Relaxed structures: HfCo2Ga

A uniaxial stress strained HfCo2Ga along [111]. Positive strain is tensile. The atoms and the rest of the lattice relaxed, so that the only stress is the imposed one.

HfCo2Ga (Fm-3m), spin-polarized, relaxed in AM05 (VASP):
{"group": "Fm-3m", "cell": {"a": 5.932}, "sites": [["Co", "8c", 0.25, 0.25, 0.25], ["Ga", "4b", 0, 0, 0.5], ["Hf", "4a", 0, 0, 0]]}

HfCo2Ga (Fm-3m), spin-polarized, relaxed in BEEF-vdW (VASP):
{"group": "Fm-3m", "cell": {"a": 6.038}, "sites": [["Co", "8c", 0.25, 0.25, 0.25], ["Ga", "4b", 0, 0, 0.5], ["Hf", "4a", 0, 0, 0]]}

HfCo2Ga (Fm-3m), spin-polarized, relaxed in HSE12 (our DFT code) (doubtful):
{"group": "Fm-3m", "cell": {"a": 6.195}, "sites": [["Co", "8c", 0.25, 0.25, 0.25], ["Ga", "4b", 0, 0, 0.5], ["Hf", "4a", 0, 0, 0]]}

HfCo2Ga (Fm-3m), -1% uniaxial strain along [111], spin-polarized, relaxed in r2SCAN (our DFT code):
{"group": "R-3m", "cell": {"a": 4.245, "c": 10.267}, "sites": [["Co", "6c", 0, 0, 0.2506], ["Ga", "3b", 0, 0, 0.5], ["Hf", "3a", 0, 0, 0]]}

HfCo2Ga (Fm-3m), -1% uniaxial strain along [111], spin-polarized, relaxed in PBEsol (our DFT code):
{"group": "R-3m", "cell": {"a": 4.218, "c": 10.201}, "sites": [["Co", "6c", 0, 0, 0.2506], ["Ga", "3b", 0, 0, 0.5], ["Hf", "3a", 0, 0, 0]]}

HfCo2Ga (Fm-3m), -1% uniaxial strain along [111], spin-polarized, relaxed in AM05 (VASP):
{"group": "R-3m", "cell": {"a": 4.206, "c": 10.172}, "sites": [["Co", "6c", 0, 0, 0.2505], ["Ga", "3b", 0, 0, 0.5], ["Hf", "3a", 0, 0, 0]]}

HfCo2Ga (Fm-3m), -2% uniaxial strain along [111], spin-polarized, relaxed in r2SCAN (our DFT code):
{"group": "R-3m", "cell": {"a": 4.256, "c": 10.163}, "sites": [["Co", "6c", 0, 0, 0.2512], ["Ga", "3b", 0, 0, 0.5], ["Hf", "3a", 0, 0, 0]]}

HfCo2Ga (Fm-3m), -2% uniaxial strain along [111], spin-polarized, relaxed in PBEsol (our DFT code):
{"group": "R-3m", "cell": {"a": 4.23, "c": 10.098}, "sites": [["Co", "6c", 0, 0, 0.2511], ["Ga", "3b", 0, 0, 0.5], ["Hf", "3a", 0, 0, 0]]}

HfCo2Ga (Fm-3m), -2% uniaxial strain along [111], spin-polarized, relaxed in AM05 (VASP):
{"group": "R-3m", "cell": {"a": 4.217, "c": 10.069}, "sites": [["Co", "6c", 0, 0, 0.251], ["Ga", "3b", 0, 0, 0.5], ["Hf", "3a", 0, 0, 0]]}

HfCo2Ga (Fm-3m), -3% uniaxial strain along [111], spin-polarized, relaxed in r2SCAN (our DFT code):
{"group": "R-3m", "cell": {"a": 4.267, "c": 10.059}, "sites": [["Co", "6c", 0, 0, 0.2517], ["Ga", "3b", 0, 0, 0.5], ["Hf", "3a", 0, 0, 0]]}

HfCo2Ga (Fm-3m), -3% uniaxial strain along [111], spin-polarized, relaxed in PBEsol (our DFT code):
{"group": "R-3m", "cell": {"a": 4.242, "c": 9.995}, "sites": [["Co", "6c", 0, 0, 0.2516], ["Ga", "3b", 0, 0, 0.5], ["Hf", "3a", 0, 0, 0]]}

HfCo2Ga (Fm-3m), -3% uniaxial strain along [111], spin-polarized, relaxed in AM05 (VASP):
{"group": "R-3m", "cell": {"a": 4.229, "c": 9.967}, "sites": [["Co", "6c", 0, 0, 0.2515], ["Ga", "3b", 0, 0, 0.5], ["Hf", "3a", 0, 0, 0]]}

HfCo2Ga (Fm-3m), -3% uniaxial strain along [111], spin-polarized, relaxed in BEEF-vdW (VASP):
{"group": "R-3m", "cell": {"a": 4.304, "c": 10.145}, "sites": [["Co", "6c", 0, 0, 0.2516], ["Ga", "3b", 0, 0, 0.5], ["Hf", "3a", 0, 0, 0]]}

HfCo2Ga (Fm-3m), -3% uniaxial strain along [111], spin-polarized, relaxed in HSE12 (our DFT code) (doubtful):
{"group": "R-3m", "cell": {"a": 4.405, "c": 10.408}, "sites": [["Co", "6c", 0, 0, 0.2526], ["Ga", "3b", 0, 0, 0.5], ["Hf", "3a", 0, 0, 0]]}

HfCo2Ga (Fm-3m), -3% uniaxial strain along [111], spin-polarized, relaxed in HSE06 (our DFT code) (doubtful):
{"group": "R-3m", "cell": {"a": 4.389, "c": 10.371}, "sites": [["Co", "6c", 0, 0, 0.2529], ["Ga", "3b", 0, 0, 0.5], ["Hf", "3a", 0, 0, 0]]}

HfCo2Ga (Fm-3m), -3% uniaxial strain along [111], other dimensions held, spin-polarized, relaxed in r2SCAN (our DFT code):
{"group": "R-3m", "cell": {"a": 4.234, "c": 10.059}, "sites": [["Co", "6c", 0, 0, 0.2513], ["Ga", "3b", 0, 0, 0.5], ["Hf", "3a", 0, 0, 0]]}

HfCo2Ga (Fm-3m), -3% uniaxial strain along [111], other dimensions held, spin-polarized, relaxed in PBEsol (our DFT code):
{"group": "R-3m", "cell": {"a": 4.207, "c": 9.995}, "sites": [["Co", "6c", 0, 0, 0.2513], ["Ga", "3b", 0, 0, 0.5], ["Hf", "3a", 0, 0, 0]]}

HfCo2Ga (Fm-3m), -3% uniaxial strain along [111], other dimensions held, spin-polarized, relaxed in AM05 (VASP):
{"group": "R-3m", "cell": {"a": 4.195, "c": 9.967}, "sites": [["Co", "6c", 0, 0, 0.2511], ["Ga", "3b", 0, 0, 0.5], ["Hf", "3a", 0, 0, 0]]}
